Relaxed structures: Ti3Ni13

In Ti3Ni13, every Ni atom was replaced by Co or Pd. Each began in the structure of Ti3Ni13, and the atoms and the lattice relaxed within its symmetry.

Ti3Pd13 (P-6m2), held on the lattice of Ti3Ni13, relaxed in PBEsol (VASP):
{"group": "P-6m2", "cell": {"a": 5.002, "c": 8.154}, "sites": [["Pd", "1f", "2/3", "1/3", 0.5], ["Pd", "3j", 0.0022, 0.5011, 0], ["Pd", "3k", 0.1669, 0.3338, 0.5], ["Pd", "6n", 0.3318, 0.1659, 0.2471], ["Ti", "1a", 0, 0, 0], ["Ti", "2h", "1/3", "2/3", 0.251]]}
